Relaxed structures: TaRu5Si4

In TaRu5Si4, every Ta atom was replaced by Ti or Nb. Each began in the structure of TaRu5Si4, and the atoms and the lattice relaxed within its symmetry.

TaRu5Si4 (P4/mmm), relaxed in rMS-RPBEl (VASP):
{"group": "P4/mmm", "cell": {"a": 2.916, "c": 15.308}, "sites": [["Ru", "1d", 0.5, 0.5, 0.5], ["Ru", "2h", 0.5, 0.5, 0.1223], ["Ru", "2h", 0.5, 0.5, 0.3108], ["Si", "2g", 0, 0, 0.2109], ["Si", "2g", 0, 0, 0.4041], ["Ta", "1a", 0, 0, 0]]}

TaRu5Si4 (P4/mmm), relaxed in WC (SIESTA):
{"group": "P4/mmm", "cell": {"a": 2.923, "c": 15.327}, "sites": [["Ru", "1d", 0.5, 0.5, 0.5], ["Ru", "2h", 0.5, 0.5, 0.1216], ["Ru", "2h", 0.5, 0.5, 0.3106], ["Si", "2g", 0, 0, 0.2105], ["Si", "2g", 0, 0, 0.404], ["Ta", "1a", 0, 0, 0]]}

TiRu5Si4 (P4/mmm), relaxed in WC (SIESTA):
{"group": "P4/mmm", "cell": {"a": 2.957, "c": 14.719}, "sites": [["Ru", "1d", 0.5, 0.5, 0.5], ["Ru", "2h", 0.5, 0.5, 0.1064], ["Ru", "2h", 0.5, 0.5, 0.3023], ["Si", "2g", 0, 0, 0.2029], ["Si", "2g", 0, 0, 0.4013], ["Ti", "1a", 0, 0, 0]]}

NbRu5Si4 (P4/mmm), relaxed in rMS-RPBEl (VASP):
{"group": "P4/mmm", "cell": {"a": 2.915, "c": 15.328}, "sites": [["Nb", "1a", 0, 0, 0], ["Ru", "1d", 0.5, 0.5, 0.5], ["Ru", "2h", 0.5, 0.5, 0.1232], ["Ru", "2h", 0.5, 0.5, 0.3112], ["Si", "2g", 0, 0, 0.2108], ["Si", "2g", 0, 0, 0.4041]]}

NbRu5Si4 (P4/mmm), relaxed in WC (SIESTA):
{"group": "P4/mmm", "cell": {"a": 2.921, "c": 15.355}, "sites": [["Nb", "1a", 0, 0, 0], ["Ru", "1d", 0.5, 0.5, 0.5], ["Ru", "2h", 0.5, 0.5, 0.1225], ["Ru", "2h", 0.5, 0.5, 0.311], ["Si", "2g", 0, 0, 0.2104], ["Si", "2g", 0, 0, 0.404]]}
